BiSb3S3Te3 (Cm)

The starting structure is that of Sb2Te3 (R-3m), with 1/2 of the Te replaced by S and 1/4 of the Sb replaced by Bi in one ordered arrangement.

The geometry is from PBE+D3(BJ) (GPAW, 550 eV cutoff) under symmetry constraints. Single-point runs followed with the hybrid HSE06@PBE (GPAW). Values from the machine-learned potential SevenNet-0+D3(BJ) follow a separate relaxation.

Computing times, on virtual CPUs of a shared server
Method | k-points | One run
PBE+D3(BJ) (GPAW) | 6×4×6 | 3.9 min on 8 CPUs
HSE06@PBE (GPAW) | 4×2×4 | 11 min on 4 CPUs
SevenNet-0+D3(BJ) | n/a | under 1 s on 1 CPU
One run is the wall time to compute the 10-atom cell from scratch, at fixed geometry with those k-points, plus any analysis of its bands, orbitals and charges, which differs between methods.

Spin-orbit coupling is left out of the properties listed below, though the crystal holds Bi and Te. The formation energy's elemental references include the S8 molecule. In PBE+D3(BJ), the conduction edge lies off the points of symmetry and was only roughly located, which at times puts the electron mass 10% or more off.

Band gap (eV): PBE+D3(BJ) gives 0.37, HSE06@PBE gives 0.46
Formation energy (eV/atom): PBE+D3(BJ) gives −0.249, SevenNet-0+D3(BJ) gives −0.260
Volume per atom (Å³): PBE+D3(BJ) gives 27.60, SevenNet-0+D3(BJ) gives 27.93
Bulk modulus (GPa): SevenNet-0+D3(BJ) gives 39
Harmonic-mean electron mass (m_e): PBE+D3(BJ) gives 0.207

In PBE+D3(BJ) the gap is nearly direct.

At 0 K, SevenNet-0+D3(BJ) finds no imaginary vibration in a supercell of 80 atoms.

The crystal is monoclinic (Cm). Its primitive cell in extended XYZ format, in Å:
10
Lattice="0 4.1043 0 -0.8486 0 7.0235 9.5854 -2.0522 -0.0987" pbc="T T T"
S 2.991 0 2.787
S 0.153 0 0.011
S 2.709 2.052 6.156
Sb 7.42 2.052 1.964
Sb 7.099 0 5.665
Sb 1.469 0 4.918
Te 5.74 0 0.655
Te 5.548 2.052 4.219
Te -0.364 2.052 3.551
Bi 1.757 2.052 1.285